Relaxed structures: HfO2

Hydrostatic pressure was applied to HfO2. The atoms and the lattice relaxed at each pressure.

HfO2 (Pca21), at 2.5 GPa, relaxed in r2SCAN (VASP):
{"group": "Pca2_1", "cell": {"a": 5.203, "b": 4.993, "c": 5.018}, "sites": [["Hf", "4a", 0.0329, 0.2323, 0.9994], ["O", "4a", 0.1316, 0.4278, 0.3628], ["O", "4a", 0.2348, 0.9593, 0.7491]]}

HfO2 (Pca21), at 2.5 GPa, relaxed in PBEsol (VASP):
{"group": "Pca2_1", "cell": {"a": 5.188, "b": 4.981, "c": 5.001}, "sites": [["Hf", "4a", 0.0334, 0.2317, 0.9984], ["O", "4a", 0.1306, 0.4262, 0.3635], ["O", "4a", 0.2364, 0.9581, 0.7494]]}

HfO2 (Pca21), at 2.5 GPa, relaxed in LDA (SIESTA):
{"group": "Pca2_1", "cell": {"a": 5.151, "b": 4.947, "c": 4.961}, "sites": [["Hf", "4a", 0.0331, 0.2315, 0.997], ["O", "4a", 0.1288, 0.4238, 0.3656], ["O", "4a", 0.2376, 0.9568, 0.7487]]}

HfO2 (Pca21), at 5 GPa, relaxed in r2SCAN (VASP):
{"group": "Pca2_1", "cell": {"a": 5.187, "b": 4.978, "c": 5.0}, "sites": [["Hf", "4a", 0.033, 0.2319, 0.9985], ["O", "4a", 0.1301, 0.426, 0.3646], ["O", "4a", 0.2365, 0.958, 0.7482]]}

HfO2 (Pca21), at 5 GPa, relaxed in PBEsol (VASP):
{"group": "Pca2_1", "cell": {"a": 5.172, "b": 4.965, "c": 4.981}, "sites": [["Hf", "4a", 0.0335, 0.2313, 0.9974], ["O", "4a", 0.129, 0.4243, 0.3654], ["O", "4a", 0.2378, 0.9568, 0.7485]]}

HfO2 (Pca21), at 5 GPa, relaxed in LDA (SIESTA):
{"group": "Pca2_1", "cell": {"a": 5.138, "b": 4.93, "c": 4.94}, "sites": [["Hf", "4a", 0.0334, 0.2311, 0.9959], ["O", "4a", 0.1267, 0.4214, 0.3681], ["O", "4a", 0.239, 0.9554, 0.7474]]}

HfO2 (Pca21), at 10 GPa, relaxed in r2SCAN (VASP):
{"group": "Pca2_1", "cell": {"a": 5.158, "b": 4.947, "c": 4.961}, "sites": [["Hf", "4a", 0.0332, 0.2312, 0.9964], ["O", "4a", 0.1268, 0.422, 0.3687], ["O", "4a", 0.2394, 0.9554, 0.7462]]}

HfO2 (Pca21), at 10 GPa, relaxed in PBEsol (VASP):
{"group": "Pca2_1", "cell": {"a": 5.145, "b": 4.934, "c": 4.941}, "sites": [["Hf", "4a", 0.0338, 0.2306, 0.9952], ["O", "4a", 0.1251, 0.4199, 0.37], ["O", "4a", 0.2405, 0.9542, 0.7461]]}

HfO2 (Pca21), at 10 GPa, relaxed in LDA (SIESTA):
{"group": "Pca2_1", "cell": {"a": 5.115, "b": 4.898, "c": 4.897}, "sites": [["Hf", "4a", 0.0338, 0.2303, 0.9933], ["O", "4a", 0.1221, 0.4164, 0.3737], ["O", "4a", 0.2416, 0.9528, 0.7443]]}
